Relaxed structures: CaTiO3

Hydrostatic pressure was applied to CaTiO3. The atoms and the lattice relaxed at each pressure.

CaTiO3 (Pm-3m), at 4 GPa, relaxed in r2SCAN (VASP):
{"group": "Pm-3m", "cell": {"a": 3.833}, "sites": [["Ca", "1a", 0, 0, 0], ["O", "3c", 0, 0.5, 0.5], ["Ti", "1b", 0.5, 0.5, 0.5]]}

CaTiO3 (Pm-3m), at 4 GPa, relaxed in PBEsol (VASP):
{"group": "Pm-3m", "cell": {"a": 3.818}, "sites": [["Ca", "1a", 0, 0, 0], ["O", "3c", 0, 0.5, 0.5], ["Ti", "1b", 0.5, 0.5, 0.5]]}

CaTiO3 (Pm-3m), at 4 GPa, relaxed in LDA (CP2K):
{"group": "Pm-3m", "cell": {"a": 3.786}, "sites": [["Ca", "1a", 0, 0, 0], ["O", "3c", 0, 0.5, 0.5], ["Ti", "1b", 0.5, 0.5, 0.5]]}

CaTiO3 (Pm-3m), at 8 GPa, relaxed in r2SCAN (VASP):
{"group": "Pm-3m", "cell": {"a": 3.81}, "sites": [["Ca", "1a", 0, 0, 0], ["O", "3c", 0, 0.5, 0.5], ["Ti", "1b", 0.5, 0.5, 0.5]]}

CaTiO3 (Pm-3m), at 8 GPa, relaxed in LDA (CP2K):
{"group": "Pm-3m", "cell": {"a": 3.764}, "sites": [["Ca", "1a", 0, 0, 0], ["O", "3c", 0, 0.5, 0.5], ["Ti", "1b", 0.5, 0.5, 0.5]]}

CaTiO3 (Pm-3m), at 12 GPa, relaxed in r2SCAN (VASP):
{"group": "Pm-3m", "cell": {"a": 3.788}, "sites": [["Ca", "1a", 0, 0, 0], ["O", "3c", 0, 0.5, 0.5], ["Ti", "1b", 0.5, 0.5, 0.5]]}

CaTiO3 (Pm-3m), at 12 GPa, relaxed in PBEsol (VASP):
{"group": "Pm-3m", "cell": {"a": 3.773}, "sites": [["Ca", "1a", 0, 0, 0], ["O", "3c", 0, 0.5, 0.5], ["Ti", "1b", 0.5, 0.5, 0.5]]}

CaTiO3 (Pm-3m), at 12 GPa, relaxed in LDA (CP2K):
{"group": "Pm-3m", "cell": {"a": 3.744}, "sites": [["Ca", "1a", 0, 0, 0], ["O", "3c", 0, 0.5, 0.5], ["Ti", "1b", 0.5, 0.5, 0.5]]}

CaTiO3 (Pm-3m), at 16 GPa, relaxed in r2SCAN (VASP):
{"group": "Pm-3m", "cell": {"a": 3.768}, "sites": [["Ca", "1a", 0, 0, 0], ["O", "3c", 0, 0.5, 0.5], ["Ti", "1b", 0.5, 0.5, 0.5]]}

CaTiO3 (Pm-3m), at 16 GPa, relaxed in PBEsol (VASP):
{"group": "Pm-3m", "cell": {"a": 3.753}, "sites": [["Ca", "1a", 0, 0, 0], ["O", "3c", 0, 0.5, 0.5], ["Ti", "1b", 0.5, 0.5, 0.5]]}

CaTiO3 (Pm-3m), at 16 GPa, relaxed in PBE (Quantum ESPRESSO):
{"group": "Pm-3m", "cell": {"a": 3.784}, "sites": [["Ca", "1a", 0, 0, 0], ["O", "3c", 0, 0.5, 0.5], ["Ti", "1b", 0.5, 0.5, 0.5]]}

CaTiO3 (Pm-3m), at 16 GPa, relaxed in LDA (CP2K):
{"group": "Pm-3m", "cell": {"a": 3.725}, "sites": [["Ca", "1a", 0, 0, 0], ["O", "3c", 0, 0.5, 0.5], ["Ti", "1b", 0.5, 0.5, 0.5]]}
